Relaxed structures: Sn5SbAs6

Biaxial strain was applied to Sn5SbAs6 in the (100) plane. Positive strain is tensile. Indices refer to the conventional cell of the ordered crystal (Cm). The atoms and the rest of the lattice relaxed, so that the only stress is the imposed one.

Sn5SbAs6 (Cm), unstable to distortion according to a learned potential, relaxed in PBE:
{"group": "Cm", "cell": {"a": 7.304, "b": 12.051, "c": 7.868, "beta": 114.87}, "sites": [["As", "2a", 0.183, 0.5, 0.6395], ["As", "2a", 0.4769, 0.5, 0.3592], ["As", "4b", 0.1867, 0.1658, 0.6328], ["As", "4b", 0.4803, 0.1648, 0.3642], ["Sb", "2a", 0.4585, 0, 0.8367], ["Sn", "2a", 0.2046, 0, 0.1626], ["Sn", "4b", 0.2079, 0.3304, 0.1678], ["Sn", "4b", 0.4635, 0.332, 0.8361]]}

Sn5SbAs6 (Cm), -1% biaxial strain in the (100) plane, relaxed in PBE:
{"group": "Cm", "cell": {"a": 7.348, "b": 11.931, "c": 7.791, "beta": 114.42}, "sites": [["As", "2a", 0.1819, 0.5, 0.6378], ["As", "2a", 0.4788, 0.5, 0.3619], ["As", "4b", 0.1856, 0.1663, 0.6317], ["As", "4b", 0.4812, 0.1651, 0.365], ["Sb", "2a", 0.4582, 0, 0.8376], ["Sn", "2a", 0.2052, 0, 0.1627], ["Sn", "4b", 0.2082, 0.3308, 0.1662], ["Sn", "4b", 0.463, 0.3324, 0.8371]]}

Sn5SbAs6 (Cm), -0.5% biaxial strain in the (100) plane, relaxed in PBE:
{"group": "Cm", "cell": {"a": 7.323, "b": 11.991, "c": 7.83, "beta": 114.63}, "sites": [["As", "2a", 0.1827, 0.5, 0.6388], ["As", "2a", 0.4778, 0.5, 0.3604], ["As", "4b", 0.1861, 0.166, 0.6322], ["As", "4b", 0.4808, 0.1649, 0.3646], ["Sb", "2a", 0.4583, 0, 0.8371], ["Sn", "2a", 0.205, 0, 0.1626], ["Sn", "4b", 0.2081, 0.3306, 0.1669], ["Sn", "4b", 0.4632, 0.3321, 0.8367]]}

Sn5SbAs6 (Cm), +0.5% biaxial strain in the (100) plane, relaxed in PBE:
{"group": "Cm", "cell": {"a": 7.285, "b": 12.112, "c": 7.909, "beta": 115.15}, "sites": [["As", "2a", 0.1833, 0.5, 0.6402], ["As", "2a", 0.476, 0.5, 0.3579], ["As", "4b", 0.1873, 0.1656, 0.6337], ["As", "4b", 0.48, 0.1648, 0.3636], ["Sb", "2a", 0.4588, 0, 0.8361], ["Sn", "2a", 0.2042, 0, 0.1629], ["Sn", "4b", 0.2077, 0.3303, 0.1684], ["Sn", "4b", 0.4639, 0.332, 0.8358]]}

Sn5SbAs6 (Cm), +1% biaxial strain in the (100) plane, relaxed in PBE:
{"group": "Cm", "cell": {"a": 7.26, "b": 12.172, "c": 7.948, "beta": 115.27}, "sites": [["As", "2a", 0.1842, 0.5, 0.6411], ["As", "2a", 0.4747, 0.5, 0.3565], ["As", "4b", 0.1883, 0.1653, 0.6344], ["As", "4b", 0.4792, 0.1646, 0.363], ["Sb", "2a", 0.4587, 0, 0.8354], ["Sn", "2a", 0.2041, 0, 0.1629], ["Sn", "4b", 0.2077, 0.3301, 0.1693], ["Sn", "4b", 0.464, 0.3318, 0.8352]]}

Sn5SbAs6 (Cm), +1% biaxial strain in the (100) plane, other dimensions held, relaxed in PBE:
{"group": "Cm", "cell": {"a": 7.317, "b": 12.172, "c": 7.948, "beta": 115.1}, "sites": [["As", "2a", 0.1829, 0.5, 0.6407], ["As", "2a", 0.4757, 0.5, 0.3569], ["As", "4b", 0.1877, 0.1653, 0.6348], ["As", "4b", 0.4798, 0.1647, 0.3626], ["Sb", "2a", 0.458, 0, 0.8348], ["Sn", "2a", 0.205, 0, 0.1638], ["Sn", "4b", 0.2085, 0.3302, 0.1696], ["Sn", "4b", 0.4631, 0.332, 0.8349]]}
